Relaxed structures from a DFT study of Si on Li's site in LiNbO3 (R3c)

They can include metastable forms and reference structures, such as a clean host or a free molecule. Learned potentials proposed many of the starting structures, and made any amorphous part.

A periodic cell (Li15Nb16O48Si, charge +1), relaxed in r2SCAN:
80
Lattice="-5.1376 -8.8986 0 -10.2753 0 0 -5.1376 -2.9662 -9.2559" pbc="T T T"
Si -5.139 -2.962 -9.029
Nb -15.42 -6.073 -8.664
Nb -17.872 -10.42 -8.629
Nb -12.908 -10.28 -8.6
Nb -10.277 -5.92 -8.549
O -6.58 -2.844 -7.863
O -9.504 -10.674 -7.836
O -14.839 -4.217 -7.824
O -14.482 -10.563 -7.655
O -12.146 -8.834 -7.665
O -14.427 -7.288 -7.651
O -9.3 -7.303 -7.688
O -11.961 -6.116 -7.681
O -6.824 -6.105 -7.669
O -9.574 -4.389 -7.672
O -11.832 -2.892 -7.668
O -17.388 -8.922 -7.598
Li -12.886 -4.463 -7.058
Li -10.251 -8.932 -7.036
Li -7.671 -4.436 -7.037
Li -15.439 -8.914 -6.861
Nb -7.693 -7.388 -6.29
Nb -12.838 -7.386 -6.215
Nb -10.265 -3.004 -6.217
Nb -5.106 -2.977 -6.16
O -16.079 -10.339 -5.38
O -11.004 -10.333 -5.366
O -13.838 -8.766 -5.372
O -16.301 -7.621 -5.382
O -13.532 -5.824 -5.373
O -8.561 -3.149 -5.378
O -8.741 -8.716 -5.301
O -11.193 -7.572 -5.32
O -8.403 -5.867 -5.333
O -11.243 -4.348 -5.312
O -6.082 -4.34 -5.316
O -13.701 -3.084 -5.321
Li -12.89 -10.383 -4.658
Li -7.668 -10.284 -4.675
Li -15.384 -5.988 -4.658
Li -10.257 -5.952 -4.665
Nb -10.272 -8.935 -3.975
Nb -7.694 -4.524 -3.966
Nb -15.413 -8.892 -3.937
Nb -12.811 -4.406 -3.912
O -6.833 -9.084 -3.089
O -14.716 -7.347 -3.08
O -9.299 -1.37 -3.077
O -11.986 -9.051 -2.994
O -9.656 -7.394 -2.97
O -6.713 -5.857 -2.998
O -11.855 -5.797 -3.021
O -9.385 -4.638 -3.026
O -4.211 -4.645 -2.993
O -12.109 -2.906 -2.981
O -7.09 -2.945 -2.957
O -4.14 -1.372 -3.003
Li -7.74 -7.46 -2.411
Li -12.84 -7.379 -2.393
Li -10.198 -2.977 -2.377
Li -5.158 -2.98 -2.301
Nb -10.237 -5.936 -1.735
Nb -7.677 -1.497 -1.708
Nb -5.101 -5.939 -1.636
Nb -2.583 -1.44 -1.629
O -8.394 -8.81 -0.759
O -11.308 -7.284 -0.695
O -13.736 -6.132 -0.737
O -8.527 -6.112 -0.75
O -11.003 -4.351 -0.736
O -5.798 -4.435 -0.719
O -8.754 -2.788 -0.699
O -3.52 -2.805 -0.71
O -6.051 -1.673 -0.711
O -13.86 -8.907 -0.612
O -5.909 -7.52 -0.645
O -11.106 -1.329 -0.64
Li -7.675 -4.377 -0.047
Li -2.6 -4.449 -0.013
Li -5.129 -0.036 -0.02

A periodic cell (Li15Nb16O48Si, charge +2, atomic moments summing to 0.9 μB), relaxed in r2SCAN:
80
Lattice="-5.1376 -8.8986 0 -10.2753 0 0 -5.1376 -2.9662 -9.2559" pbc="T T T"
Li -7.755 -7.406 -9.249
Si -5.13 -2.965 -9.032
Nb -17.861 -10.385 -8.61
Nb -12.908 -10.286 -8.589
Nb -15.436 -6.063 -8.632
Nb -10.274 -5.924 -8.54
O -6.562 -2.84 -7.856
O -9.477 -10.688 -7.842
O -14.829 -4.225 -7.829
O -12.152 -8.833 -7.668
O -9.282 -7.298 -7.684
O -11.959 -6.118 -7.68
O -6.827 -6.1 -7.653
O -9.585 -4.382 -7.672
O -11.838 -2.868 -7.666
O -14.479 -10.565 -7.647
O -17.349 -8.893 -7.623
O -14.429 -7.273 -7.645
Li -10.255 -8.918 -7.002
Li -12.874 -4.454 -7.021
Li -7.687 -4.431 -7.007
Li -15.42 -8.901 -6.84
Nb -12.832 -7.384 -6.209
Nb -7.713 -7.385 -6.25
Nb -10.266 -3 -6.208
Nb -5.118 -2.974 -6.144
O -16.073 -10.334 -5.373
O -11.004 -10.336 -5.355
O -13.842 -8.758 -5.373
O -16.315 -7.615 -5.371
O -13.523 -5.827 -5.364
O -8.566 -3.168 -5.366
O -8.746 -8.75 -5.337
O -11.181 -7.583 -5.321
O -8.406 -5.875 -5.313
O -6.092 -4.351 -5.328
O -11.254 -4.339 -5.315
O -13.708 -3.098 -5.334
Li -10.272 -5.943 -4.652
Li -12.904 -10.382 -4.637
Li -7.673 -10.304 -4.644
Li -15.379 -5.989 -4.634
Nb -15.408 -8.893 -3.931
Nb -10.285 -8.917 -3.942
Nb -7.689 -4.5 -3.935
Nb -12.818 -4.413 -3.901
O -6.828 -9.083 -3.083
O -14.719 -7.342 -3.076
O -9.281 -1.369 -3.079
O -11.973 -9.056 -2.994
O -9.638 -7.385 -2.987
O -11.844 -5.792 -3.022
O -6.716 -5.844 -2.989
O -9.377 -4.644 -3.009
O -4.217 -4.641 -3
O -12.12 -2.902 -2.984
O -7.075 -2.93 -2.969
O -4.136 -1.354 -3.007
Li -7.74 -7.461 -2.412
Li -12.849 -7.372 -2.393
Li -10.208 -2.968 -2.384
Li -5.143 -2.969 -2.28
Nb -10.244 -5.923 -1.7
Nb -7.699 -1.504 -1.67
Nb -5.097 -5.942 -1.623
Nb -2.58 -1.438 -1.621
O -8.386 -8.804 -0.755
O -11.317 -7.317 -0.724
O -13.724 -6.127 -0.742
O -8.543 -6.116 -0.742
O -10.996 -4.354 -0.722
O -5.793 -4.436 -0.715
O -8.748 -2.804 -0.709
O -3.531 -2.797 -0.713
O -6.066 -1.671 -0.709
O -13.849 -8.916 -0.624
O -5.898 -7.52 -0.638
O -11.099 -1.335 -0.636
Li -7.672 -4.384 -0.02
Li -5.126 -0.043 -0.014

A periodic cell (Li37Nb38O114Si, charge +3), relaxed in r2SCAN:
190
Lattice="7.7065 10.3818 4.6279 12.8441 -1.4831 -4.6279 -5.1376 11.8649 -4.6279" pbc="T T T"
Si 7.706 10.382 -9.058
O 8.311 9.093 -7.883
O 6.287 10.503 -7.883
O 8.52 11.551 -7.883
Li 5.145 8.912 -6.975
Li 10.261 8.899 -6.974
Li 7.715 13.334 -6.975
Nb 10.299 5.938 -6.215
Nb 2.561 10.359 -6.215
Nb 7.706 10.382 -6.173
Nb 10.258 14.849 -6.215
O 9.276 4.581 -5.359
O 6.807 5.741 -5.357
O 4.45 7.477 -5.366
O 9.583 7.493 -5.387
O 6.722 8.999 -5.399
O 11.85 9.015 -5.366
O 4.265 10.202 -5.387
O 9.396 10.222 -5.399
O 1.897 11.923 -5.359
O 7.001 11.926 -5.399
O 12.176 11.925 -5.358
O 4.135 13.482 -5.358
O 9.27 13.453 -5.388
O 11.945 14.644 -5.358
O 6.818 14.656 -5.365
O 12.167 2.953 -5.341
O 11.957 5.738 -5.341
O 1.557 9.023 -5.341
O -0.959 10.235 -5.34
O 9.603 16.387 -5.341
O 11.909 17.961 -5.34
Li 10.286 3.004 -4.633
Li 2.562 7.415 -4.611
Li 7.708 7.402 -4.621
Li 12.849 7.412 -4.611
Li 0.025 11.839 -4.631
Li 5.124 11.872 -4.621
Li 10.287 11.875 -4.621
Li 7.707 16.322 -4.611
Li 12.807 16.307 -4.63
Nb 10.201 0.086 -3.983
Nb -2.458 13.369 -3.984
Nb 15.375 17.691 -3.983
Nb 7.721 4.448 -3.922
Nb 12.859 4.442 -3.902
Nb -0.015 8.889 -3.902
Nb 5.115 8.892 -3.919
Nb 10.291 8.884 -3.919
Nb 2.56 13.336 -3.922
Nb 7.71 13.371 -3.919
Nb 12.837 13.362 -3.922
Nb 10.273 17.815 -3.902
O 10.978 1.527 -3.059
O 3.564 3.097 -3.056
O 8.704 3.075 -3.056
O 11.168 4.255 -3.056
O 6.129 7.538 -3.061
O 8.601 8.716 -3.068
O 0.669 10.446 -3.056
O 5.815 10.439 -3.067
O 10.958 10.439 -3.061
O 16.086 10.438 -3.056
O -1.598 11.976 -3.059
O 8.701 11.991 -3.068
O 0.879 13.171 -3.056
O 6.031 13.17 -3.061
O 13.535 14.9 -3.055
O 11.281 16.445 -3.056
O 3.466 17.612 -3.056
O 13.738 17.643 -3.059
O 8.639 -0.172 -3.027
O 5.813 1.534 -3.038
O 13.857 3.067 -3.049
O 6.027 4.254 -3.026
O 3.243 5.991 -3.037
O 8.39 5.984 -3.047
O 13.532 5.974 -3.025
O 0.975 7.541 -3.025
O 11.278 7.53 -3.041
O -1.705 8.713 -3.049
O 3.449 8.715 -3.04
O 13.74 8.712 -3.037
O 3.555 11.989 -3.047
O 13.853 11.993 -3.026
O 11.173 13.174 -3.047
O 16.315 13.167 -3.038
O -1.9 14.851 -3.027
O 3.238 14.9 -3.026
O 8.39 14.901 -3.04
O 0.99 16.446 -3.038
O 6.135 16.443 -3.037
O 16.379 16.467 -3.027
O 8.61 17.632 -3.025
O 10.966 19.367 -3.049
Li 7.696 1.49 -2.284
Li -0.001 5.922 -2.301
Li 5.139 5.941 -2.303
Li 10.281 5.929 -2.31
Li 15.423 5.938 -2.301
Li 2.563 10.379 -2.309
Li 7.706 10.382 -2.332
Li 12.837 10.38 -2.303
Li 0.011 14.837 -2.284
Li 5.143 14.827 -2.303
Li 10.276 14.838 -2.31
Li 15.412 14.819 -2.283
Li 7.697 19.287 -2.301
Nb 0.036 2.963 -1.643
Nb 5.146 2.997 -1.632
Nb 10.279 2.969 -1.605
Nb 2.567 7.406 -1.593
Nb 7.705 7.42 -1.617
Nb 12.852 7.42 -1.593
Nb 17.967 7.449 -1.643
Nb 0 11.861 -1.605
Nb 5.141 11.864 -1.618
Nb 10.272 11.863 -1.618
Nb 15.382 11.857 -1.632
Nb 2.591 16.292 -1.632
Nb 7.698 16.32 -1.593
Nb 12.84 16.317 -1.605
Nb 5.116 20.734 -1.643
O 4.082 1.549 -0.776
O 1.692 2.774 -0.756
O 7.021 8.962 -0.755
O 17.302 8.98 -0.758
O 9.279 10.499 -0.756
O 6.818 11.687 -0.755
O 17.168 11.661 -0.776
O 1.868 17.937 -0.776
O 4.123 19.394 -0.757
O 6.785 2.783 -0.723
O 4.449 4.487 -0.709
O 9.593 4.508 -0.728
O 1.56 6.044 -0.733
O 6.699 6.065 -0.731
O 11.854 6.058 -0.718
O 4.239 7.238 -0.708
O 9.379 7.231 -0.735
O 14.536 7.23 -0.732
O 1.887 8.951 -0.718
O 12.163 8.953 -0.708
O 4.139 10.509 -0.735
O 14.44 10.509 -0.709
O 1.675 11.686 -0.727
O 11.948 11.669 -0.731
O 4.471 13.413 -0.731
O 9.6 13.408 -0.736
O 14.748 13.385 -0.723
O 1.584 14.979 -0.723
O 6.715 14.957 -0.708
O 11.849 14.954 -0.727
O 9.376 16.138 -0.717
O 4.229 16.151 -0.708
O 7.022 17.874 -0.732
Li 2.561 4.466 0.011
Li 7.696 4.458 -0.003
Li 5.144 8.918 -0.016
Li 10.256 8.897 -0.015
Li 15.403 8.885 0.011
Li 7.719 13.334 -0.016
Li 12.842 13.336 -0.003
Li 2.58 13.354 -0.003
Li 5.155 17.797 0.011
Nb 10.276 5.922 0.692
Nb 5.148 5.951 0.724
Nb 2.558 10.386 0.692
Nb 7.706 10.382 0.675
Nb 12.822 10.382 0.724
Nb 5.147 14.812 0.725
Nb 10.283 14.838 0.692
O 8.694 9.009 1.541
O 6.023 10.214 1.541
O 8.402 11.924 1.541
O 3.47 5.743 1.598
O 5.851 7.486 1.623
O 10.929 7.485 1.613
O 3.586 9.04 1.612
O 13.842 9.034 1.598
O 11.142 10.223 1.623
O 6.125 13.437 1.623
O 8.603 14.622 1.612
O 5.806 16.37 1.598
Li 7.754 7.401 2.211
Li 5.1 11.831 2.214
Li 10.266 11.914 2.212
O 6.901 9.05 3.963
O 9.263 10.351 3.963
O 6.954 11.746 3.963

A periodic cell (Li37Nb38O114Si, charge +1), relaxed in r2SCAN:
190
Lattice="7.7065 10.3818 4.6279 12.8441 -1.4831 -4.6279 -5.1376 11.8649 -4.6279" pbc="T T T"
Si 7.708 10.388 -9.052
O 8.293 9.113 -7.859
O 6.269 10.511 -7.873
O 8.506 11.558 -7.861
Li 5.163 8.92 -7.004
Li 10.24 8.906 -7.011
Li 7.723 13.308 -7.005
Nb 10.3 5.94 -6.227
Nb 2.564 10.357 -6.227
Nb 7.715 10.379 -6.176
Nb 10.264 14.845 -6.229
O 9.289 4.581 -5.362
O 6.817 5.742 -5.358
O 4.434 7.485 -5.354
O 9.578 7.495 -5.397
O 6.717 8.999 -5.395
O 11.853 9.004 -5.362
O 4.267 10.209 -5.391
O 9.402 10.229 -5.388
O 1.892 11.91 -5.369
O 6.999 11.936 -5.409
O 12.163 11.927 -5.369
O 4.133 13.473 -5.372
O 9.271 13.453 -5.393
O 6.818 14.668 -5.366
O 11.943 14.654 -5.362
O 9.603 16.385 -5.351
O 12.162 2.981 -5.348
O 11.96 5.751 -5.348
O 1.568 9.015 -5.347
O -0.931 10.227 -5.345
O 11.909 17.957 -5.342
Li 10.287 3.009 -4.646
Li 2.558 7.412 -4.614
Li 7.709 7.407 -4.627
Li 12.853 7.414 -4.609
Li 0.024 11.844 -4.634
Li 5.127 11.874 -4.633
Li 10.292 11.881 -4.625
Li 7.712 16.33 -4.617
Li 12.816 16.315 -4.624
Nb 10.207 0.084 -3.996
Nb -2.47 13.379 -4.011
Nb 15.4 17.678 -4.017
Nb 12.852 4.435 -3.921
Nb 7.723 4.455 -3.93
Nb -0.012 8.897 -3.915
Nb 5.114 8.892 -3.931
Nb 10.303 8.884 -3.934
Nb 2.563 13.346 -3.939
Nb 7.71 13.371 -3.935
Nb 12.864 13.366 -3.943
Nb 10.283 17.814 -3.922
O 10.986 1.529 -3.066
O 3.575 3.096 -3.059
O 8.705 3.072 -3.066
O 13.852 3.072 -3.053
O 11.161 4.266 -3.055
O 8.398 5.99 -3.053
O 6.128 7.54 -3.066
O -1.7 8.717 -3.055
O 8.602 8.716 -3.075
O 0.679 10.443 -3.06
O 5.821 10.445 -3.078
O 10.964 10.434 -3.064
O 16.096 10.448 -3.062
O 3.561 11.983 -3.059
O 8.702 11.99 -3.079
O 0.882 13.163 -3.059
O 6.032 13.174 -3.071
O 11.181 13.165 -3.066
O 0.982 16.436 -3.052
O 11.276 16.44 -3.057
O 10.967 19.369 -3.059
O 8.639 -0.169 -3.034
O 5.82 1.545 -3.047
O 6.043 4.271 -3.026
O 3.253 6.007 -3.041
O 13.516 5.97 -3.019
O 0.981 7.543 -3.033
O 11.269 7.527 -3.036
O 3.451 8.734 -3.038
O 13.742 8.717 -3.04
O -1.604 11.972 -3.049
O 13.854 11.988 -3.032
O 16.314 13.173 -3.05
O -1.898 14.86 -3.03
O 3.249 14.883 -3.025
O 8.403 14.891 -3.048
O 13.536 14.895 -3.049
O 6.144 16.423 -3.049
O 16.389 16.454 -3.028
O 3.445 17.598 -3.049
O 8.621 17.628 -3.019
O 13.731 17.65 -3.043
Li 7.691 1.491 -2.286
Li 0.012 5.92 -2.314
Li 5.143 5.944 -2.306
Li 10.282 5.93 -2.304
Li 15.417 5.942 -2.308
Li 2.56 10.392 -2.312
Li 7.709 10.384 -2.339
Li 12.841 10.382 -2.31
Li 0.014 14.831 -2.289
Li 5.146 14.825 -2.309
Li 10.296 14.836 -2.315
Li 15.417 14.821 -2.287
Li 7.692 19.282 -2.309
Nb 0.035 2.984 -1.664
Nb 5.138 2.99 -1.663
Nb 17.962 7.452 -1.658
Nb 2.601 16.314 -1.663
Nb 5.147 20.747 -1.667
Nb 10.283 2.965 -1.626
Nb 2.57 7.41 -1.605
Nb 7.711 7.427 -1.628
Nb 12.87 7.426 -1.617
Nb -0.028 11.871 -1.633
Nb 5.139 11.864 -1.637
Nb 10.281 11.872 -1.636
Nb 15.395 11.868 -1.649
Nb 7.689 16.329 -1.619
Nb 12.862 16.36 -1.638
O 4.088 1.541 -0.779
O 7.02 8.967 -0.767
O 17.297 8.981 -0.758
O 9.285 10.505 -0.765
O 6.818 11.692 -0.768
O 17.173 11.676 -0.784
O 1.841 17.923 -0.763
O 1.547 -0.013 -0.653
O 1.677 2.779 -0.723
O 6.782 2.766 -0.72
O 4.455 4.492 -0.717
O 9.574 4.488 -0.722
O 1.569 6.053 -0.731
O 6.703 6.069 -0.74
O 11.853 6.087 -0.695
O 4.244 7.246 -0.715
O 9.378 7.232 -0.738
O 14.539 7.234 -0.732
O 1.887 8.951 -0.719
O 12.165 8.959 -0.706
O 4.142 10.508 -0.745
O 14.452 10.518 -0.715
O 1.657 11.68 -0.725
O 11.957 11.676 -0.745
O 4.47 13.412 -0.742
O 9.604 13.405 -0.744
O 14.755 13.395 -0.733
O 1.566 14.976 -0.733
O 6.716 14.951 -0.711
O 11.857 14.971 -0.74
O 9.359 16.13 -0.709
O 4.231 16.159 -0.717
O 7.019 17.87 -0.734
O 4.1 19.439 -0.702
Li 7.686 4.448 -0.007
Li 2.566 4.464 0.005
Li 5.144 8.922 -0.017
Li 10.26 8.891 -0.022
Li 15.407 8.887 0.006
Li 7.726 13.34 -0.018
Li 2.573 13.361 -0.025
Li 12.847 13.351 -0.018
Li 5.152 17.814 -0.003
Nb 5.147 5.946 0.71
Nb 10.282 5.896 0.658
Nb 2.557 10.405 0.667
Nb 7.712 10.387 0.669
Nb 12.827 10.379 0.698
Nb 5.156 14.822 0.701
Nb 10.314 14.861 0.653
O 8.691 9.017 1.537
O 6.023 10.218 1.53
O 8.401 11.925 1.538
O 3.469 5.752 1.588
O 5.853 7.483 1.617
O 3.58 9.047 1.61
O 13.84 9.034 1.589
O 11.149 10.234 1.624
O 6.12 13.443 1.621
O 8.633 14.608 1.618
O 5.816 16.371 1.592
O 10.876 7.452 1.674
Li 7.77 7.399 2.21
Li 5.105 11.839 2.209
Li 10.271 11.923 2.203
O 6.888 9.057 3.972
O 6.95 11.747 3.967

A periodic cell (Li37Nb38O114Si, charge +2, atomic moments summing to 0.9 μB), relaxed in r2SCAN:
190
Lattice="7.7065 10.3818 4.6279 12.8441 -1.4831 -4.6279 -5.1376 11.8649 -4.6279" pbc="T T T"
Si 7.704 10.388 -9.045
O 6.27 10.516 -7.878
O 8.508 11.575 -7.866
O 8.286 9.12 -7.849
Li 5.155 8.914 -6.997
Li 10.236 8.896 -6.998
Li 7.71 13.316 -6.981
Nb 10.294 5.931 -6.22
Nb 2.557 10.35 -6.224
Nb 7.709 10.365 -6.169
Nb 10.259 14.84 -6.225
O 9.28 4.573 -5.351
O 9.58 7.487 -5.388
O 6.715 8.996 -5.383
O 11.851 9.004 -5.365
O 4.261 10.2 -5.387
O 9.401 10.219 -5.39
O 1.892 11.914 -5.364
O 6.999 11.93 -5.409
O 12.167 11.912 -5.365
O 4.131 13.472 -5.359
O 9.268 13.45 -5.386
O 11.94 14.642 -5.358
O 6.812 14.657 -5.362
O 12.161 2.961 -5.346
O 6.807 5.739 -5.349
O 11.955 5.738 -5.345
O 4.433 7.481 -5.347
O 1.567 9.011 -5.343
O -0.928 10.209 -5.34
O 9.6 16.38 -5.349
O 11.905 17.957 -5.342
Li 10.282 2.996 -4.638
Li 2.554 7.408 -4.608
Li 7.704 7.397 -4.614
Li 12.848 7.407 -4.616
Li 0.022 11.836 -4.645
Li 5.128 11.866 -4.628
Li 10.29 11.874 -4.619
Li 7.705 16.316 -4.615
Li 12.811 16.312 -4.624
Nb 10.196 0.088 -3.986
Nb -2.475 13.353 -3.99
Nb 15.411 17.664 -4.011
Nb 7.716 4.445 -3.92
Nb 12.85 4.438 -3.909
Nb -0.018 8.892 -3.911
Nb 5.107 8.891 -3.918
Nb 10.29 8.878 -3.924
Nb 2.559 13.326 -3.924
Nb 7.709 13.361 -3.928
Nb 12.854 13.361 -3.933
Nb 10.267 17.805 -3.91
O 10.973 1.537 -3.066
O 3.57 3.096 -3.067
O 8.698 3.069 -3.056
O 13.846 3.067 -3.05
O 11.164 4.26 -3.052
O 6.127 7.54 -3.057
O 8.602 8.712 -3.064
O 5.815 10.439 -3.064
O 10.959 10.428 -3.062
O 16.091 10.44 -3.06
O -1.601 11.965 -3.063
O 8.699 11.983 -3.07
O 0.872 13.158 -3.063
O 6.029 13.163 -3.064
O 11.177 13.159 -3.059
O 11.268 16.44 -3.061
O 10.96 19.363 -3.058
O 8.633 -0.169 -3.025
O 5.819 1.542 -3.037
O 6.027 4.262 -3.024
O 3.246 5.995 -3.038
O 8.39 5.981 -3.045
O 13.529 5.971 -3.031
O 0.98 7.538 -3.032
O 11.272 7.522 -3.044
O -1.702 8.706 -3.047
O 3.447 8.726 -3.03
O 13.736 8.719 -3.042
O 0.675 10.436 -3.049
O 3.551 11.979 -3.045
O 13.851 11.981 -3.029
O 16.315 13.169 -3.043
O -1.912 14.844 -3.026
O 3.238 14.876 -3.023
O 8.397 14.885 -3.044
O 13.534 14.886 -3.048
O 0.977 16.436 -3.046
O 6.141 16.42 -3.046
O 16.378 16.437 -3.009
O 3.448 17.594 -3.047
O 8.603 17.631 -3.031
O 13.723 17.638 -3.038
Li 7.687 1.485 -2.279
Li 0.011 5.921 -2.319
Li 5.142 5.946 -2.305
Li 10.273 5.927 -2.309
Li 15.417 5.938 -2.308
Li 2.561 10.381 -2.305
Li 7.706 10.378 -2.324
Li 12.828 10.381 -2.321
Li 0.012 14.827 -2.284
Li 5.144 14.81 -2.312
Li 10.294 14.83 -2.315
Li 15.409 14.809 -2.28
Li 7.686 19.277 -2.302
Nb 5.142 20.755 -1.657
Nb 0.047 2.971 -1.648
Nb 5.146 2.989 -1.639
Nb 10.274 2.963 -1.607
Nb 2.56 7.407 -1.598
Nb 7.703 7.419 -1.615
Nb 12.854 7.418 -1.605
Nb 17.971 7.449 -1.634
Nb -0.006 11.854 -1.609
Nb 5.144 11.86 -1.619
Nb 10.274 11.863 -1.626
Nb 15.38 11.856 -1.639
Nb 2.593 16.299 -1.649
Nb 7.694 16.311 -1.603
Nb 12.863 16.36 -1.63
O 4.073 1.547 -0.784
O 1.693 2.796 -0.752
O 7.018 8.961 -0.752
O 17.29 8.98 -0.758
O 9.282 10.498 -0.754
O 6.819 11.689 -0.752
O 17.166 11.665 -0.787
O 1.841 17.915 -0.769
O 6.784 2.777 -0.722
O 4.448 4.485 -0.712
O 9.573 4.491 -0.73
O 1.559 6.041 -0.735
O 6.696 6.064 -0.731
O 11.855 6.068 -0.706
O 4.233 7.237 -0.71
O 9.374 7.226 -0.731
O 14.537 7.226 -0.742
O 1.882 8.948 -0.714
O 12.162 8.945 -0.707
O 4.141 10.507 -0.734
O 14.451 10.506 -0.71
O 1.671 11.684 -0.731
O 11.953 11.67 -0.741
O 4.468 13.409 -0.735
O 9.6 13.401 -0.743
O 14.748 13.388 -0.731
O 6.714 14.949 -0.712
O 1.565 14.965 -0.735
O 11.843 14.972 -0.746
O 9.37 16.138 -0.722
O 4.224 16.151 -0.706
O 7.02 17.855 -0.728
O 4.095 19.441 -0.669
O 1.534 0.001 -0.644
Li 2.564 4.47 0.004
Li 7.691 4.455 -0.002
Li 5.143 8.918 -0.018
Li 10.253 8.893 -0.023
Li 15.395 8.872 0.003
Li 7.728 13.332 -0.02
Li 2.576 13.357 -0.03
Li 12.835 13.35 -0.029
Li 5.156 17.808 -0.006
Nb 5.144 5.948 0.721
Nb 10.283 5.904 0.683
Nb 2.558 10.386 0.691
Nb 7.709 10.38 0.682
Nb 12.824 10.384 0.712
Nb 5.147 14.812 0.719
Nb 10.307 14.847 0.67
O 6.022 10.214 1.544
O 8.403 11.924 1.545
O 3.462 5.741 1.591
O 5.848 7.482 1.625
O 3.58 9.041 1.611
O 8.691 9.011 1.55
O 13.837 9.029 1.595
O 11.151 10.237 1.618
O 6.122 13.438 1.621
O 8.615 14.618 1.597
O 5.812 16.365 1.597
O 10.888 7.443 1.659
Li 7.767 7.386 2.218
Li 5.098 11.841 2.214
Li 10.281 11.918 2.208
O 6.884 9.06 3.974
O 6.948 11.759 3.968

A periodic cell (Li15Nb16O48Si, charge +3), relaxed in HSE06:
80
Lattice="-5.1376 -8.8986 0 -10.2753 0 0 -5.1376 -2.9662 -9.2559" pbc="T T T"
Si -5.135 -2.964 -9.036
Nb -17.879 -10.365 -8.581
Nb -12.9 -10.298 -8.579
Nb -15.45 -6.019 -8.577
Nb -10.273 -5.928 -8.533
O -9.43 -10.725 -7.853
O -14.84 -4.266 -7.852
O -6.546 -2.808 -7.851
O -12.209 -8.85 -7.675
O -9.262 -7.235 -7.669
O -11.913 -6.162 -7.673
O -6.783 -6.151 -7.681
O -9.651 -4.402 -7.669
O -11.83 -2.794 -7.676
O -14.419 -10.608 -7.638
O -17.384 -8.902 -7.635
O -14.431 -7.186 -7.636
Li -10.27 -8.9 -7.016
Li -12.839 -4.448 -7.017
Li -7.707 -4.448 -7.019
Li -15.411 -8.898 -6.853
Nb -12.823 -7.382 -6.198
Nb -7.743 -7.41 -6.198
Nb -10.26 -2.996 -6.198
Nb -5.138 -2.964 -6.15
O -16.022 -10.347 -5.373
O -13.855 -8.7 -5.374
O -8.749 -8.73 -5.351
O -16.366 -7.644 -5.366
O -10.942 -10.349 -5.343
O -11.214 -7.62 -5.305
O -13.463 -5.856 -5.348
O -8.343 -5.896 -5.312
O -11.272 -4.278 -5.314
O -6.114 -4.301 -5.335
O -8.619 -3.209 -5.34
O -13.768 -3.144 -5.335
Li -12.903 -10.376 -4.662
Li -17.947 -10.324 -4.664
Li -15.378 -5.986 -4.661
Li -10.274 -5.929 -4.674
Nb -15.409 -8.895 -3.935
Nb -10.309 -8.892 -3.893
Nb -7.686 -4.48 -3.894
Nb -12.82 -4.412 -3.894
O -6.788 -9.116 -3.082
O -14.771 -7.361 -3.079
O -9.264 -1.322 -3.08
O -11.929 -9.102 -2.987
O -9.672 -7.372 -3.003
O -6.71 -5.783 -2.977
O -11.821 -5.731 -3.004
O -9.328 -4.697 -3.004
O -4.178 -4.684 -2.995
O -12.183 -2.916 -2.982
O -7.099 -2.938 -2.995
O -4.129 -1.28 -2.995
Li -7.73 -7.455 -2.431
Li -12.858 -7.373 -2.435
Li -10.224 -2.97 -2.437
Li -5.133 -2.962 -2.306
Nb -10.277 -5.926 -1.646
Nb -5.076 -5.946 -1.62
Nb -7.753 -1.524 -1.621
Nb -2.583 -1.418 -1.619
O -8.344 -8.807 -0.759
O -8.749 -2.82 -0.759
O -11.31 -7.268 -0.737
O -13.736 -6.163 -0.749
O -8.607 -6.158 -0.728
O -5.73 -4.468 -0.709
O -10.914 -4.369 -0.733
O -3.544 -2.725 -0.712
O -6.147 -1.7 -0.703
O -13.833 -8.953 -0.635
O -5.878 -7.503 -0.634
O -11.115 -1.338 -0.632
Li -7.654 -4.404 -0.03
Li -2.629 -4.422 -0.025
Li -5.126 -0.06 -0.03
